Crystal record: Hf5Si4 (P63/mcm)

The starting structure is a calculated one from the Open Quantum Materials Database.

Structure relaxed by r2SCAN in our DFT code. Relaxed separately: PBEsol (our DFT code), the machine-learned potential SevenNet-0 and the hybrid HSE06 (our DFT code).

Computing times, on virtual CPUs of a shared AMD EPYC server
Method | k-points | One run
r2SCAN (our DFT code) | 4×4×6 | 69 s on 1 CPU
r2SCAN (VASP) | 4×4×6 | not given
PBEsol (our DFT code) | 4×4×6 | 38 s on 1 CPU
r2SCAN+SOC (our DFT code) | 4×4×6 | 68 s on 4 CPUs
HSE06 (our DFT code) | 4×4×6 | 49 s on 12 CPUs
SevenNet-0 | n/a | under 1 s on 1 CPU
One run is the wall time to compute the 18-atom cell from scratch, at fixed geometry with those k-points, plus any analysis of its bands, orbitals and charges, which differs between methods.

HSE06 tends to make a metal's bands too wide and its moments too large, so a GGA is often nearer to measurement. The density of states is a broadened average over interpolated bands, and can be 20% or more from the value at the Fermi level itself.

Property | r2SCAN | PBEsol | SevenNet-0 | HSE06
Formation energy (eV/atom) | −0.761 | −0.807 | −0.729 | −0.779
Bulk modulus (GPa) | n/a | 150 | 134 | n/a
Density of states within 0.4 eV of E_F (states/eV per atom) | 0.41 | 0.44 | n/a | 0.33
Shear modulus (GPa) | n/a | 99 | 53 | n/a

At 0 K, PBEsol finds no imaginary vibration at the zone centre.

Hexagonal, P63/mcm (No. 193), with a = 8.114 Å, c = 5.553 Å
Si 2b (0, 0, 0), 6g (0, 0.6061, 1/4)
Hf 4d (1/3, 2/3, 0), 6g (0, 0.2710, 1/4)